Crystal record: Sc2VCrC4 (Pmmn)

The starting structure is that of ScCrC2 (Pmmn), with the Cr on one of its sites replaced by V.

VASP relaxed the atoms and the lattice in PBE, with PBE PAW potentials (C, Sc_sv, V_pv, Cr_pv), a 520 eV cutoff, Gaussian smearing of 0.1 eV and 8×3×5 k-points along the computed cell's own vectors. The spins are collinear and spin–orbit coupling is left out, so no moment has an orbital part. An atom's moment is the part within a sphere round it, so the atoms' moments needn't add up to the cell's.

Computing times, on virtual CPUs of a shared Intel Xeon server
Method | k-points | Work | Runs | Total CPU time
PBE (VASP) | 8×3×5 | 1 cell of 16 atoms, relaxed | 4 | 75 min
A total includes any relaxation, mostly from another method's geometry, and further runs for band edges, spin states, other properties or references, whose cells and meshes can differ.

The PBE formation energy is against the pure elements, each relaxed by the same method, and has no fitted corrections. In a test on known compounds, such values lay typically 0.05 eV per atom from measured enthalpies, and over 0.18 in one case of ten. It doesn't show whether the crystal is stable against other compounds.

Net spin moment of the 16-atom cell: PBE gives 0.00 μB
Formation energy: PBE gives −0.436 eV/atom
Volume: PBE gives 10.54 Å³ per atom

In PBE the state given has no atom with a moment of 0.1 μB or more, and no gap or one of under 0.1 eV. Its spins started with sizes of 2.5 μB on V and 3 μB on Cr. The crystal was first relaxed from a start with parallel spins, and two other patterns of signs were then tried at that geometry. Both ended with much the same moments as the first. An order that wasn't tried may lie lower. The relaxation kept the symmetry of the atoms and their starting spins. Any distortions of under 0.02 Å were then averaged out.

The crystal is orthorhombic, Pmmn (No. 59, origin choice 1), with a = 3.278 Å, b = 9.081 Å, c = 5.665 Å. These and the sites are of the conventional cell, and the computed one has 16 atoms.

Element | Site | Position | Spin moment in PBE (μB)
C | 4e | 0, 0.4152, 0.4199 | 0.00
C | 4e | 0, 0.0869, 0.0866 | 0.00
Sc | 4e | 0, 0.2507, 0.7486 | 0.00
V | 2b | 0, 1/2, 0.0833 | 0.00
Cr | 2a | 0, 0, 0.4173 | 0.00